Mg3B2VO8 (Pmc21)

The starting structure is that of Mg3B2TiO8 (Pmc21), with Ti replaced by V.

VASP relaxed the atoms and the lattice in PBE+U, with PBE PAW potentials (B, O, Mg, V_pv), a 520 eV cutoff, Gaussian smearing of 0.05 eV, U = 3.25 eV on V d and 7×3×3 k-points along the computed cell's own vectors. r2SCAN was run once at that geometry, with no U, from the same starting spins. The spins are collinear and spin–orbit coupling is left out, so no moment has an orbital part. An atom's moment is the part within a sphere round it, so the atoms' moments needn't add up to the cell's. In a test, such moments on V to Ni lay typically 0.2 to 0.4 μB from measured ordered moments. In a test, a search of spin orders like the one below ended with antiparallel spins for three in four known antiferromagnets, and with parallel ones for seven in eight ferromagnets.

Computing times, on virtual CPUs of a shared server
Method | k-points | Work | Runs | Total CPU time
PBE+U (VASP) | 7×3×3 | 1 cell of 28 atoms, relaxed | 3 | 67 min
r2SCAN (VASP) | 7×3×3 | 1 cell of 28 atoms, fixed geometry | 1 | 47 min
A total includes any relaxation, mostly from another method's geometry, and further runs for band edges, spin states, other properties or references, whose cells and meshes can differ.

The PBE+U formation energy is against the pure elements, each relaxed by the same method but with no U on V. It includes the fitted corrections of Wang et al. (2021) that the Materials Project uses: −0.687 eV for each O and −1.700 eV for each V. In a test on known compounds, such values lay typically 0.05 eV per atom from measured enthalpies, and over 0.18 in one case of ten. It doesn't show whether the crystal is stable against other compounds.

The crystal is orthorhombic (Pmc21). Its 28-atom cell in extended XYZ format, in Å:
28
Lattice="3.1209 0 0 0 9.447 0 0 0 9.3616" pbc="T T T"
B 1.56 3.591 6.229
B 1.56 5.856 1.548
B 0 1.096 3.094
B 0 8.351 7.775
O 1.56 4.825 6.947
O 1.56 4.622 2.266
O 0 9.385 2.341
O 0 0.062 7.022
O 1.56 3.603 4.877
O 1.56 5.844 0.196
O 0 1.073 4.441
O 0 8.374 9.122
O 0 5.944 4.716
O 0 3.503 0.036
O 1.56 8.087 4.903
O 1.56 1.36 0.222
O 0 7.078 7.094
O 0 2.369 2.413
O 1.56 7.05 2.259
O 1.56 2.397 6.94
Mg 0 5.341 8.411
Mg 0 4.106 3.73
Mg 1.56 8.802 0.979
Mg 1.56 0.646 5.659
Mg 0 7.675 3.483
Mg 0 1.772 8.164
V 1.56 6.533 5.759
V 1.56 2.914 1.078

Spin moments in μB, in the same order of atoms:
PBE+U: 0.00 0.00 0.00 0.00 −0.01 −0.01 0.00 0.00 0.00 0.00 0.00 0.00 −0.01 −0.01 −0.06 −0.06 0.00 0.00 0.00 0.00 0.00 0.00 0.00 0.00 0.00 0.00 1.05 1.05
r2SCAN: 0.00 0.00 0.00 0.00 −0.01 −0.01 0.00 0.00 0.00 0.00 0.00 0.00 0.00 0.00 −0.07 −0.07 0.01 0.01 0.00 0.00 0.00 0.00 0.00 0.00 0.00 0.00 1.03 1.03

Property | Method and value
Net spin moment of the 28-atom cell | PBE+U gives 2.00 μB, r2SCAN gives 2.00 μB
Formation energy | PBE+U gives −2.933 eV/atom
Volume | PBE+U gives 9.86 Å³ per atom

In PBE+U the state given has parallel spins, and a gap at the computed k-points. Its spins started with sizes of 3 μB on V. The crystal was first relaxed from a start with parallel spins, and one other pattern of signs was then tried at that geometry. The first state is the one given. The other had antiparallel spins that cancel, and lay within 1 meV per atom of V of it, above or below. So small a difference leaves the true order open. The relaxation kept the symmetry of the atoms and their starting spins. Any distortions of under 0.02 Å were then averaged out.